Computed properties of TiTaMnPt (F-43m)

This crystal was derived from TiTaMnIr (F-43m) by replacing Ir by Pt.

We optimised the atoms and lattice with plane-wave r2SCAN in our DFT code, keeping the symmetry. For comparison we relaxed it with PBEsol (our DFT code), the machine-learned potential MACE-MPA-0 and the hybrid HSE06 (our DFT code).

Computing times, on virtual CPUs of a shared Intel Xeon server
Method | k-points | One run
r2SCAN (our DFT code) | 10×10×10 | 70 s on 1 CPU
PBEsol (our DFT code) | 10×10×10 | 62 s on 1 CPU
TPSS (VASP) | 10×10×10 | not given
rMS-RPBEl (VASP) | 10×10×10 | not given
HSE06 (our DFT code) | 8×8×8 | 1.7 min on 4 CPUs
G0W0@PBE (VASP) | 8×8×8 | not given
RPA@PBEsol (VASP) | n/a | not given
MACE-MPA-0 | n/a | under 1 s on 1 CPU
PBEsol+DMFT (w2dynamics) | 16×16×16 | not given
One run is the wall time to compute the 4-atom cell from scratch, at fixed geometry with those k-points, plus any analysis of its bands, orbitals and charges, which differs between methods. G0W0@PBE (VASP) takes its exchange and screening from every second k-point along each axis. The RPA's time for a cell covers about twenty starts of its program, on the primitive cell and several k-meshes, which count as one run. DMFT's k-points and times are for primitive cells, which can have fewer atoms, and one run covers its bands and all the iterations of its loop.

A machine-learned potential finds that this structure, once disturbed, distorts and gains at least 23 meV per atom. The properties listed below are for a state with no moment on Mn. The formation energy's elemental references include antiferromagnetic fcc Mn. The Fermi velocity is from interpolated bands, which at times puts it 10 to 20% too low. HSE06 tends to make a metal's bands too wide and its moments too large, so a GGA is often nearer to measurement. The density of states is a broadened average over interpolated bands, and can be 20% or more from the value at the Fermi level itself.

data_TiTaMnPt
_symmetry_space_group_name_H-M 'F-43m'
_symmetry_Int_Tables_number 216
_cell_length_a 6.22
_cell_length_b 6.22
_cell_length_c 6.22
_cell_angle_alpha 90
_cell_angle_beta 90
_cell_angle_gamma 90
loop_
_atom_site_label
_atom_site_fract_x
_atom_site_fract_y
_atom_site_fract_z
Ti1 0 0 0
Mn1 0.25 0.25 0.25
Ta1 0 0 0.5
Pt1 0.25 0.25 0.75

At 0 K, r2SCAN finds no imaginary vibration at the zone centre, though PBEsol finds it unstable against strain. The RPA's numerical error is about 5 meV per atom in a crystal with a clear gap and 15 in one without, or at times three times that, so it doesn't resolve smaller differences. Its formation energies count from magnetic elements whose own energies can be 0.1 to 0.2 eV per atom off. In RPA@PBEsol (VASP), at the r2SCAN geometry and so with some strain energy, this crystal's formation energy from the elements is −0.378 eV/atom.

Property | r2SCAN | PBEsol | MACE-MPA-0 | HSE06
Formation energy (eV/atom) | −0.309 | −0.372 | −0.418 | −0.049
Volume per atom (Å³) | 15.04 | 14.76 | 15.22 | 15.00
Density of states at E_F (states/eV per atom) | 1.09 | 1.18 | n/a | 0.88
Highest phonon at Γ (cm⁻¹) | 243 | 235 | 216 | 256
Mean Fermi velocity (10⁵ m/s) | 3.1 | 3.1 | n/a | 3.6

It has no band gap in r2SCAN. It has none in HSE06 either. Dynamical mean-field theory (PBEsol+DMFT in w2dynamics; U = 6 eV and J = 0.76 eV on Mn d; U = 3.7 eV and J = 0.57 eV on Ti d) describes the paramagnet at 600 K. Such results depend on U and J. The paramagnet is a Fermi liquid. It has a mass enhancement of 1.3 and unscreened d moments of up to 0.7 μB.